Tetragonal Y3Rh2In from first principles

Y3Rh2In was derived from Y3Ag2In (P4/mmm) by replacing Ag by Rh.

We optimised the atoms and lattice with plane-wave r2SCAN in our DFT code, keeping the symmetry. For comparison we relaxed it with PBEsol (our DFT code).

Computing times, on virtual CPUs of a shared AMD EPYC server
Method | k-points | One run
r2SCAN (our DFT code) | 11×11×4 | 46 s on 1 CPU
PBEsol (our DFT code) | 11×11×4 | 28 s on 1 CPU
MN15-L (VASP) | 11×11×4 | not given
r2SCAN+SOC (our DFT code) | 11×11×4 | 76 s on 4 CPUs
HSE06 (our DFT code) | 9×9×3 | 41 s on 4 CPUs
One run is the wall time to compute the 6-atom cell from scratch, at fixed geometry with those k-points, plus any analysis of its bands, orbitals and charges, which differs between methods.

The plasma energy is the unscreened one, from the bands' slopes on the Fermi surface, which was sampled on a fine grid of its own, and not on the k-mesh. It is not the plasmon's energy, which is shifted by transitions between bands. Among metals that have been measured, Drude fits to optical data mostly come within 10% of such values for simple and noble metals. They are up to about 40% lower for transition metals and their compounds, and lower still for strongly correlated ones. The mean over directions is a root mean square. The resistivity is only the part that phonons cause in a perfect, ordered crystal, by the Boltzmann equation with harmonic phonons and no thermal expansion. In tests, half of 74 compounds measured 1.1 to 2 times r2SCAN's value, or 1.2 to 2.1 times PBEsol's, in part from their defects. A quarter measured more, carbides often several times as much, and a few about a third less than was computed. The mean over directions is the inverse of the mean conductivity, and is near a polycrystal's value.

The crystal is tetragonal (P4/mmm). Its primitive cell in fractional coordinates:
a, b, c = 3.405, 3.405, 11.476 Å; α, β, γ = 90°, 90°, 90°
Y 0 0 0
Y 0 0 0.3008
Y 0 0 0.6992
Rh 0.5 0.5 0.1527
Rh 0.5 0.5 0.8473
In 0.5 0.5 0.5

Method | Formation energy (eV/atom) | Volume per atom (Å³) | Resistivity from phonons at 300 K (mean over directions), in μΩ cm | Drude plasma energy (mean over directions), in eV
r2SCAN | −0.806 | 22.17 | n/a | 4.09
PBEsol | −0.721 | 21.49 | 21.0 | 3.97

It has no band gap in r2SCAN, and the states at the Fermi level are mainly Y d and Rh d. It has none in HSE06 either.

At 0 K, r2SCAN finds an imaginary vibration in a supercell of 192 atoms, which may only come from too few k-points, though PBEsol finds no imaginary vibration in a supercell of 192 atoms.